Relaxed structures: Ag2HgI4

Biaxial strain was applied to Ag2HgI4 in the (001) plane. Positive strain is tensile. The atoms and the rest of the lattice relaxed, so that the only stress is the imposed one.

Ag2HgI4 (I-4), relaxed in PBEsol (VASP):
{"group": "I-4", "cell": {"a": 6.306, "c": 12.627}, "sites": [["Ag", "2b", 0, 0, 0.5], ["Ag", "2d", 0, 0.5, 0.75], ["Hg", "2a", 0, 0, 0], ["I", "8g", 0.2311, 0.7354, 0.3657]]}

Ag2HgI4 (I-4), -1.2% biaxial strain in the (001) plane, relaxed in PBEsol (VASP):
{"group": "I-4", "cell": {"a": 6.23, "c": 12.824}, "sites": [["Ag", "2b", 0, 0, 0.5], ["Ag", "2d", 0, 0.5, 0.75], ["Hg", "2a", 0, 0, 0], ["I", "8g", 0.2296, 0.7342, 0.3656]]}

Ag2HgI4 (I-4), -1.2% biaxial strain in the (001) plane, relaxed in PBE (CP2K):
{"group": "I-4", "cell": {"a": 6.462, "c": 13.386}, "sites": [["Ag", "2b", 0, 0, 0.5], ["Ag", "2d", 0, 0.5, 0.75], ["Hg", "2a", 0, 0, 0], ["I", "8g", 0.2388, 0.7404, 0.3699]]}

Ag2HgI4 (I-4), +1.2% biaxial strain in the (001) plane, relaxed in PBEsol (VASP):
{"group": "I-4", "cell": {"a": 6.382, "c": 12.431}, "sites": [["Ag", "2b", 0, 0, 0.5], ["Ag", "2d", 0, 0.5, 0.75], ["Hg", "2a", 0, 0, 0], ["I", "8g", 0.2327, 0.7367, 0.3658]]}

Ag2HgI4 (I-4), +1.2% biaxial strain in the (001) plane, relaxed in PBE (CP2K):
{"group": "I-4", "cell": {"a": 6.619, "c": 13.009}, "sites": [["Ag", "2b", 0, 0, 0.5], ["Ag", "2d", 0, 0.5, 0.75], ["Hg", "2a", 0, 0, 0], ["I", "8g", 0.2423, 0.7432, 0.3705]]}

Ag2HgI4 (I-4), +2.4% biaxial strain in the (001) plane, relaxed in PBEsol (VASP):
{"group": "I-4", "cell": {"a": 6.457, "c": 12.236}, "sites": [["Ag", "2b", 0, 0, 0.5], ["Ag", "2d", 0, 0.5, 0.75], ["Hg", "2a", 0, 0, 0], ["I", "8g", 0.2344, 0.7382, 0.366]]}

Ag2HgI4 (I-4), +2.4% biaxial strain in the (001) plane, relaxed in PBE (CP2K):
{"group": "I-4", "cell": {"a": 6.697, "c": 12.826}, "sites": [["Ag", "2b", 0, 0, 0.5], ["Ag", "2d", 0, 0.5, 0.75], ["Hg", "2a", 0, 0, 0], ["I", "8g", 0.2442, 0.7448, 0.3709]]}

Ag2HgI4 (I-4), +2.4% biaxial strain in the (001) plane, other dimensions held, relaxed in PBEsol (VASP):
{"group": "I-4", "cell": {"a": 6.457, "c": 12.626}, "sites": [["Ag", "2b", 0, 0, 0.5], ["Ag", "2d", 0, 0.5, 0.75], ["Hg", "2a", 0, 0, 0], ["I", "8g", 0.239, 0.7425, 0.3688]]}

Ag2HgI4 (I-4), +2.4% biaxial strain in the (001) plane, other dimensions held, relaxed in PBE (CP2K):
{"group": "I-4", "cell": {"a": 6.697, "c": 13.199}, "sites": [["Ag", "2b", 0, 0, 0.5], ["Ag", "2d", 0, 0.5, 0.75], ["Hg", "2a", 0, 0, 0], ["I", "8g", 0.2486, 0.749, 0.3735]]}
